Relaxed structures: AgZn5

In AgZn5, a fraction x of the Zn atoms was replaced by Mg. Every composition used one cell of 6 atoms with 5 of these sites, and the atoms and the lattice relaxed.

AgZn5 (P-62m), relaxed in rVV10 (VASP):
{"group": "P-62m", "cell": {"a": 4.887, "c": 4.535}, "sites": [["Ag", "1a", 0, 0, 0], ["Zn", "2c", "1/3", "2/3", 0], ["Zn", "3g", 0, 0.3431, 0.5]]}

AgZn5 (P-62m), relaxed in OFR2 (VASP):
{"group": "P-62m", "cell": {"a": 4.768, "c": 4.33}, "sites": [["Ag", "1a", 0, 0, 0], ["Zn", "2c", "1/3", "2/3", 0], ["Zn", "3g", 0, 0.3458, 0.5]]}

AgZn5 (P-62m), relaxed in HISS (our DFT code):
{"group": "P-62m", "cell": {"a": 4.886, "c": 4.338}, "sites": [["Ag", "1a", 0, 0, 0], ["Zn", "2c", "1/3", "2/3", 0], ["Zn", "3g", 0, 0.3483, 0.5]]}

AgZn5 (P-62m), relaxed in LDA (CP2K):
{"group": "P-62m", "cell": {"a": 4.731, "c": 4.283}, "sites": [["Ag", "1a", 0, 0, 0], ["Zn", "2c", "1/3", "2/3", 0], ["Zn", "3g", 0, 0.3466, 0.5]]}

AgMgZn4 (P-6), unstable to distortion according to a learned potential, relaxed in PBEsol (our DFT code):
{"group": "P-6", "cell": {"a": 4.895, "c": 4.404}, "sites": [["Ag", "1e", "2/3", "1/3", 0], ["Mg", "1a", 0, 0, 0], ["Zn", "1c", "1/3", "2/3", 0], ["Zn", "3k", 0.0047, 0.3609, 0.5]]}

AgMgZn4 (P-6), unstable to distortion according to a learned potential, relaxed in rVV10 (VASP):
{"group": "P-6", "cell": {"a": 4.987, "c": 4.57}, "sites": [["Ag", "1e", "2/3", "1/3", 0], ["Mg", "1a", 0, 0, 0], ["Zn", "1c", "1/3", "2/3", 0], ["Zn", "3k", 0.0053, 0.3445, 0.5]]}

AgMgZn4 (P-6), unstable to distortion according to a learned potential, relaxed in HSE06 (our DFT code):
{"group": "P-6", "cell": {"a": 5.007, "c": 4.453}, "sites": [["Ag", "1e", "2/3", "1/3", 0], ["Mg", "1a", 0, 0, 0], ["Zn", "1c", "1/3", "2/3", 0], ["Zn", "3k", 0.0037, 0.3596, 0.5]]}

AgMgZn4 (P-6), unstable to distortion according to a learned potential, relaxed in LDA (CP2K):
{"group": "P-6", "cell": {"a": 4.917, "c": 4.31}, "sites": [["Ag", "1e", "2/3", "1/3", 0], ["Mg", "1a", 0, 0, 0], ["Zn", "1c", "1/3", "2/3", 0], ["Zn", "3k", 0.0051, 0.3835, 0.5]]}

AgMg5 (P-62m), relaxed in r2SCAN (our DFT code):
{"group": "P-62m", "cell": {"a": 5.371, "c": 4.948}, "sites": [["Ag", "1a", 0, 0, 0], ["Mg", "2c", "1/3", "2/3", 0], ["Mg", "3g", 0, 0.3211, 0.5]]}

AgMg5 (P-62m), relaxed in PBEsol (our DFT code):
{"group": "P-62m", "cell": {"a": 5.347, "c": 4.938}, "sites": [["Ag", "1a", 0, 0, 0], ["Mg", "2c", "1/3", "2/3", 0], ["Mg", "3g", 0, 0.3207, 0.5]]}

AgMg5 (P-62m), relaxed in rVV10 (VASP):
{"group": "P-62m", "cell": {"a": 5.376, "c": 4.987}, "sites": [["Ag", "1a", 0, 0, 0], ["Mg", "2c", "1/3", "2/3", 0], ["Mg", "3g", 0, 0.3238, 0.5]]}

AgMg5 (P-62m), relaxed in OFR2 (VASP):
{"group": "P-62m", "cell": {"a": 5.322, "c": 4.907}, "sites": [["Ag", "1a", 0, 0, 0], ["Mg", "2c", "1/3", "2/3", 0], ["Mg", "3g", 0, 0.321, 0.5]]}

AgMg5 (P-62m), relaxed in HSE06 (our DFT code):
{"group": "P-62m", "cell": {"a": 5.412, "c": 4.959}, "sites": [["Ag", "1a", 0, 0, 0], ["Mg", "2c", "1/3", "2/3", 0], ["Mg", "3g", 0, 0.3221, 0.5]]}

AgMg5 (P-62m), relaxed in LDA (CP2K):
{"group": "P-62m", "cell": {"a": 5.319, "c": 4.92}, "sites": [["Ag", "1a", 0, 0, 0], ["Mg", "2c", "1/3", "2/3", 0], ["Mg", "3g", 0, 0.3197, 0.5]]}
